Relaxed structures: Ba2LaRuO6

In Ba2LaRuO6, one Ru atom in 4 was replaced by Mn, Co or Ir. All runs used one cell of 40 atoms, in which the atoms and the lattice relaxed.

Mn substituting for Ru in Ba2LaRuO6 (P-1), 1 in 4, spin-polarized, not the ground state, relaxed in r2SCAN:
{"group": "P-1", "cell": {"a": 8.542, "b": 8.546, "c": 10.392, "alpha": 113.67, "beta": 114.04, "gamma": 90.57}, "sites": [["Ba", "2i", 0.1208, 0.6354, 0.2537], ["Ba", "2i", 0.1209, 0.123, 0.2579], ["Ba", "2i", 0.3616, 0.8811, 0.7457], ["Ba", "2i", 0.3653, 0.3624, 0.7427], ["La", "1f", 0.5, 0, 0.5], ["La", "1g", 0, 0.5, 0.5], ["La", "2i", 0.2512, 0.251, 0.0026], ["Mn", "1b", 0, 0, 0.5], ["O", "2i", 0.0086, 0.7817, 0.5155], ["O", "2i", 0.0113, 0.7258, 0.9743], ["O", "2i", 0.0982, 0.1278, 0.7273], ["O", "2i", 0.1642, 0.615, 0.7744], ["O", "2i", 0.2296, 0.9624, 0.9732], ["O", "2i", 0.2338, 0.0108, 0.5157], ["O", "2i", 0.259, 0.4795, 0.4688], ["O", "2i", 0.2699, 0.5366, 0.0258], ["O", "2i", 0.3379, 0.8867, 0.2254], ["O", "2i", 0.4204, 0.3593, 0.2786], ["O", "2i", 0.4844, 0.71, 0.4684], ["O", "2i", 0.4893, 0.7734, 0.0263], ["Ru", "1h", 0.5, 0.5, 0.5], ["Ru", "2i", 0.2504, 0.75, 0.9999]]}

Mn substituting for Ru in Ba2LaRuO6 (P-1), 1 in 4, spin-polarized, not the ground state, relaxed in PBEsol:
{"group": "P-1", "cell": {"a": 8.473, "b": 8.481, "c": 10.294, "alpha": 114.11, "beta": 113.42, "gamma": 90.77}, "sites": [["Ba", "2i", 0.135, 0.6212, 0.253], ["Ba", "2i", 0.139, 0.135, 0.258], ["Ba", "2i", 0.3757, 0.3791, 0.741], ["Ba", "2i", 0.3816, 0.8604, 0.7461], ["La", "1f", 0.5, 0, 0.5], ["La", "1g", 0, 0.5, 0.5], ["La", "2i", 0.2488, 0.2483, 0.9965], ["Mn", "1h", 0.5, 0.5, 0.5], ["O", "2i", 0.0222, 0.2435, 0.5343], ["O", "2i", 0.039, 0.7728, 0.0315], ["O", "2i", 0.1106, 0.6668, 0.7744], ["O", "2i", 0.1465, 0.0773, 0.7217], ["O", "2i", 0.2075, 0.9823, 0.4622], ["O", "2i", 0.2226, 0.5093, 0.9715], ["O", "2i", 0.2762, 0.9915, 0.0294], ["O", "2i", 0.2832, 0.5095, 0.5185], ["O", "2i", 0.3698, 0.403, 0.2727], ["O", "2i", 0.3911, 0.8355, 0.2257], ["O", "2i", 0.4599, 0.7266, 0.9677], ["O", "2i", 0.4883, 0.2653, 0.4826], ["Ru", "1b", 0, 0, 0.5], ["Ru", "2i", 0.2499, 0.7504, 0.0001]]}

Co substituting for Ru in Ba2LaRuO6 (P-1), 1 in 4, spin-polarized, not the ground state, relaxed in r2SCAN:
{"group": "P-1", "cell": {"a": 8.531, "b": 8.542, "c": 10.362, "alpha": 113.94, "beta": 113.69, "gamma": 90.54}, "sites": [["Ba", "2i", 0.1307, 0.6255, 0.2524], ["Ba", "2i", 0.1318, 0.1302, 0.2563], ["Ba", "2i", 0.373, 0.3737, 0.7432], ["Ba", "2i", 0.3753, 0.8662, 0.7466], ["Co", "1h", 0.5, 0.5, 0.5], ["La", "1f", 0.5, 0, 0.5], ["La", "1g", 0, 0.5, 0.5], ["La", "2i", 0.2504, 0.249, 0.9991], ["O", "2i", 0.0193, 0.2391, 0.5242], ["O", "2i", 0.0343, 0.7773, 0.0246], ["O", "2i", 0.1136, 0.6607, 0.7731], ["O", "2i", 0.1425, 0.0893, 0.7275], ["O", "2i", 0.2116, 0.9811, 0.4693], ["O", "2i", 0.2212, 0.5126, 0.9811], ["O", "2i", 0.2801, 0.9895, 0.0241], ["O", "2i", 0.283, 0.5112, 0.5157], ["O", "2i", 0.38, 0.4076, 0.2882], ["O", "2i", 0.3881, 0.841, 0.227], ["O", "2i", 0.4624, 0.72, 0.9706], ["O", "2i", 0.4877, 0.2683, 0.4863], ["Ru", "1b", 0, 0, 0.5], ["Ru", "2i", 0.2501, 0.7503, 0.0001]]}

Co substituting for Ru in Ba2LaRuO6 (P-1), 1 in 4, spin-polarized, not the ground state, relaxed in PBEsol:
{"group": "P-1", "cell": {"a": 8.45, "b": 8.475, "c": 10.272, "alpha": 114.07, "beta": 113.42, "gamma": 90.76}, "sites": [["Ba", "2i", 0.1359, 0.6217, 0.2536], ["Ba", "2i", 0.1387, 0.1349, 0.2581], ["Ba", "2i", 0.3753, 0.3772, 0.7404], ["Ba", "2i", 0.381, 0.8604, 0.7458], ["Co", "1h", 0.5, 0.5, 0.5], ["La", "1f", 0.5, 0, 0.5], ["La", "1g", 0, 0.5, 0.5], ["La", "2i", 0.2495, 0.2489, 0.9975], ["O", "2i", 0.0211, 0.2425, 0.5311], ["O", "2i", 0.0385, 0.7762, 0.0314], ["O", "2i", 0.1101, 0.6641, 0.7733], ["O", "2i", 0.1481, 0.0812, 0.7229], ["O", "2i", 0.2072, 0.9812, 0.4613], ["O", "2i", 0.2209, 0.5108, 0.9751], ["O", "2i", 0.2778, 0.9903, 0.026], ["O", "2i", 0.2838, 0.5084, 0.5154], ["O", "2i", 0.3742, 0.4011, 0.2764], ["O", "2i", 0.3922, 0.8391, 0.2262], ["O", "2i", 0.4597, 0.7226, 0.9667], ["O", "2i", 0.4905, 0.2678, 0.487], ["Ru", "1b", 0, 0, 0.5], ["Ru", "2i", 0.2499, 0.7505, 0.9999]]}

Ir substituting for Ru in Ba2LaRuO6 (P-1), 1 in 4, spin-polarized, not the ground state, relaxed in r2SCAN:
{"group": "P-1", "cell": {"a": 8.585, "b": 8.587, "c": 10.443, "alpha": 113.66, "beta": 114.25, "gamma": 90.66}, "sites": [["Ba", "2i", 0.1258, 0.1295, 0.2537], ["Ba", "2i", 0.1273, 0.6218, 0.2488], ["Ba", "2i", 0.3737, 0.8769, 0.7509], ["Ba", "2i", 0.3759, 0.3721, 0.7463], ["Ir", "1b", 0, 0, 0.5], ["La", "1f", 0.5, 0, 0.5], ["La", "1g", 0, 0.5, 0.5], ["La", "2i", 0.2511, 0.2501, 0.0011], ["O", "2i", 0.0081, 0.7326, 0.9716], ["O", "2i", 0.0121, 0.7834, 0.5273], ["O", "2i", 0.0856, 0.1361, 0.7223], ["O", "2i", 0.1643, 0.6102, 0.7744], ["O", "2i", 0.2365, 0.9624, 0.9708], ["O", "2i", 0.2442, 0.0162, 0.5278], ["O", "2i", 0.2591, 0.4831, 0.471], ["O", "2i", 0.2623, 0.5364, 0.0281], ["O", "2i", 0.335, 0.8892, 0.2256], ["O", "2i", 0.4134, 0.3602, 0.2731], ["O", "2i", 0.4873, 0.7121, 0.4713], ["O", "2i", 0.4917, 0.7673, 0.0295], ["Ru", "1h", 0.5, 0.5, 0.5], ["Ru", "2i", 0.2498, 0.7498, 0]]}
